Relaxed structures: Co3Si

Films of Co3Si with (0001) faces were cut to different thicknesses. Each has the bulk's composition, and bare surfaces. The in-plane lattice was held at the bulk's, and all atoms relaxed.

The (0001) surface of Co3Si (P63/mmc), 3.9 Å film, relaxed in PBEsol:
8
Lattice="4.8889 0 0 -2.4444 4.2339 0 0 0 14.952" pbc="T T F"
Si 0 2.823 6.447
Co 1.242 0.717 6.553
Co 3.647 0.717 6.553
Co 2.444 2.8 6.553
Co 0 1.434 8.399
Co -1.203 3.517 8.399
Co 1.203 3.517 8.399
Si 2.444 1.411 8.505

The (0001) surface of Co3Si (P63/mmc), 5.9 Å film, relaxed in PBEsol:
12
Lattice="4.8889 0 0 -2.4444 4.2339 0 0 0 16.9039" pbc="T T F"
Co 1.225 0.707 6.548
Co 3.664 0.707 6.548
Si 0 2.823 6.464
Co 2.444 2.819 6.548
Co 0 1.415 8.452
Si 2.444 1.411 8.452
Co -1.219 3.527 8.452
Co 1.219 3.527 8.452
Co 1.225 0.707 10.356
Co 3.664 0.707 10.356
Si 0 2.823 10.44
Co 2.444 2.819 10.356

The (0001) surface of Co3Si (P63/mmc), 7.8 Å film, relaxed in PBEsol:
16
Lattice="4.8889 0 0 -2.4444 4.2339 0 0 0 18.8559" pbc="T T F"
Co 1.224 0.707 6.54
Co 3.665 0.707 6.54
Si 0 2.823 6.495
Co 2.444 2.82 6.54
Si 2.444 1.411 8.447
Co 0 1.408 8.456
Co -1.225 3.53 8.456
Co 1.225 3.53 8.456
Co 1.22 0.704 10.4
Co 3.669 0.704 10.4
Si 0 2.823 10.409
Co 2.444 2.826 10.4
Co 0 1.414 12.316
Co -1.22 3.527 12.316
Co 1.22 3.527 12.316
Si 2.444 1.411 12.361
